Relaxed structures: PbTiO3

The crystal structure of PbTiO3 was changed from P4mm to Pm-3m or Pmmm. The composition was held, and the atoms and the lattice relaxed within each structure's symmetry.

PbTiO3 (P4mm), relaxed in AM05 (Quantum ESPRESSO) (doubtful: it relaxed to a cell whose proportions differ from the given one's by over 8%):
{"group": "P4mm", "cell": {"a": 3.827, "c": 4.533}, "sites": [["O", "1b", 0.5, 0.5, 0.9773], ["O", "2c", 0, 0.5, 0.4883], ["Pb", "1a", 0, 0, 0.1435], ["Ti", "1b", 0.5, 0.5, 0.5928]]}

PbTiO3 (Pm-3m), started as Pmmm, unstable to distortion according to a learned potential, relaxed in AM05 (Quantum ESPRESSO):
{"group": "Pm-3m", "cell": {"a": 3.927}, "sites": [["O", "3c", 0, 0.5, 0.5], ["Pb", "1a", 0, 0, 0], ["Ti", "1b", 0.5, 0.5, 0.5]]}
